Relaxed structures: RuSi

Biaxial strain was applied to RuSi in the (001) plane. Positive strain is tensile. The atoms and the rest of the lattice relaxed, so that the only stress is the imposed one.

RuSi (P213), +1.2% biaxial strain in the (001) plane, relaxed in PBEsol (ABINIT):
{"group": "P2_12_12_1", "cell": {"a": 4.634, "b": 4.747, "c": 4.747}, "sites": [["Ru", "4a", 0.1311, 0.128, 0.1318], ["Si", "4a", 0.159, 0.3371, 0.6643]]}

RuSi (P213), +2.4% biaxial strain in the (001) plane, relaxed in PBEsol (ABINIT):
{"group": "P2_12_12_1", "cell": {"a": 4.582, "b": 4.803, "c": 4.803}, "sites": [["Ru", "4a", 0.131, 0.1251, 0.1321], ["Si", "4a", 0.1567, 0.3358, 0.6664]]}

RuSi (P213), +3.6% biaxial strain in the (001) plane, relaxed in PBEsol (ABINIT):
{"group": "P2_12_12_1", "cell": {"a": 4.533, "b": 4.86, "c": 4.86}, "sites": [["Ru", "4a", 0.1306, 0.1219, 0.1317], ["Si", "4a", 0.1545, 0.3343, 0.668]]}

RuSi (P213), +3.6% biaxial strain in the (001) plane, other dimensions held, relaxed in PBEsol (ABINIT):
{"group": "P2_12_12_1", "cell": {"a": 4.691, "b": 4.86, "c": 4.86}, "sites": [["Ru", "4a", 0.1264, 0.1215, 0.1271], ["Si", "4a", 0.1593, 0.3345, 0.6686]]}
